Relaxed structures: EuS

Films of EuS with (001) faces were cut to different thicknesses. Each has the bulk's composition, and bare surfaces. The in-plane lattice was held at the bulk's, and all atoms relaxed.

The (001) surface of EuS (Fm-3m), 5.7 Å film, spin-polarized, relaxed in PBEsol (VASP):
4
Lattice="4.04 0 0 0 4.04 0 0 0 15.8572" pbc="T T F"
S 0 0 6.454
Eu 2.02 2.02 6.582
Eu 0 0 9.275
S 2.02 2.02 9.403

The (001) surface of EuS (Fm-3m), 8.6 Å film, spin-polarized, relaxed in PBEsol (VASP):
6
Lattice="4.04 0 0 0 4.04 0 0 0 18.7144" pbc="T T F"
S 0 0 6.458
Eu 2.02 2.02 6.57
Eu 0 0 9.357
S 2.02 2.02 9.357
Eu 2.02 2.02 12.145
S 0 0 12.256

The (001) surface of EuS (Fm-3m), 11.4 Å film, spin-polarized, relaxed in PBEsol (VASP):
8
Lattice="4.04 0 0 0 4.04 0 0 0 21.5716" pbc="T T F"
S 0 0 6.454
Eu 2.02 2.02 6.573
Eu 0 0 9.356
S 2.02 2.02 9.357
S 0 0 12.215
Eu 2.02 2.02 12.215
Eu 0 0 14.999
S 2.02 2.02 15.118
